Relaxed structures: WMoSi4

Films of WMoSi4 with (010) faces were cut to different thicknesses. Each has the bulk's composition, and bare surfaces. Indices refer to the conventional cell of the ordered crystal (Cmmm). On the tetragonal axes of the simpler crystal in which Mo and W aren't told apart, (010) is of the type {001}. The in-plane lattice was held at the bulk's, and all atoms relaxed.

The (010) surface of WMoSi4 (Cmmm), 3.9 Å film, relaxed in PBE (GPAW):
6
Lattice="4.562 0 0 0 4.562 0 0 0 15.6028" pbc="T T F"
Si 0 0 6.565
Si 2.281 2.281 6.565
W 2.281 0 7.801
Mo 0 2.281 7.801
Si 0 0 9.038
Si 2.281 2.281 9.038

The (010) surface of WMoSi4 (Cmmm), 7.9 Å film, relaxed in PBE (GPAW):
12
Lattice="4.5618 0 0 0 4.5621 0 0 0 19.5382" pbc="T T F"
Si 0 0 6.611
Si 2.281 2.281 6.592
W 2.281 0 7.823
Mo 0 2.281 7.847
Si 0 0 9.14
Si 2.281 2.281 9.129
Si 2.281 0 10.409
Si 0 2.281 10.398
Mo 0 0 11.691
W 2.281 2.281 11.715
Si 2.281 0 12.946
Si 0 2.281 12.927

The (010) surface of WMoSi4 (Cmmm), 11.8 Å film, relaxed in PBE (GPAW):
18
Lattice="4.5618 0 0 0 4.5621 0 0 0 23.4737" pbc="T T F"
Si 0 0 6.591
Si 2.281 2.281 6.579
W 2.281 0 7.813
Mo 0 2.281 7.834
Si 0 0 9.113
Si 2.281 2.281 9.106
Si 2.281 0 10.421
Si 0 2.281 10.418
Mo 0 0 11.737
W 2.281 2.281 11.737
Si 2.281 0 13.053
Si 0 2.281 13.056
Si 0 0 14.36
Si 2.281 2.281 14.367
Mo 0 2.281 15.64
W 2.281 0 15.661
Si 0 0 16.883
Si 2.281 2.281 16.895

The (010) surface of WMoSi4 (Cmmm), 15.7 Å film, relaxed in PBE (GPAW):
24
Lattice="4.5618 0 0 0 4.5621 0 0 0 27.4092" pbc="T T F"
Si 0 0 6.588
Si 2.281 2.281 6.573
W 2.281 0 7.817
Mo 0 2.281 7.831
Si 0 0 9.111
Si 2.281 2.281 9.102
Si 2.281 0 10.414
Si 0 2.281 10.411
Mo 0 0 11.733
W 2.281 2.281 11.731
Si 2.281 0 13.029
Si 0 2.281 13.031
Si 0 0 14.378
Si 2.281 2.281 14.38
W 2.281 0 15.678
Mo 0 2.281 15.676
Si 0 0 16.998
Si 2.281 2.281 16.996
Si 2.281 0 18.307
Si 0 2.281 18.299
Mo 0 0 19.578
W 2.281 2.281 19.593
Si 2.281 0 20.837
Si 0 2.281 20.821
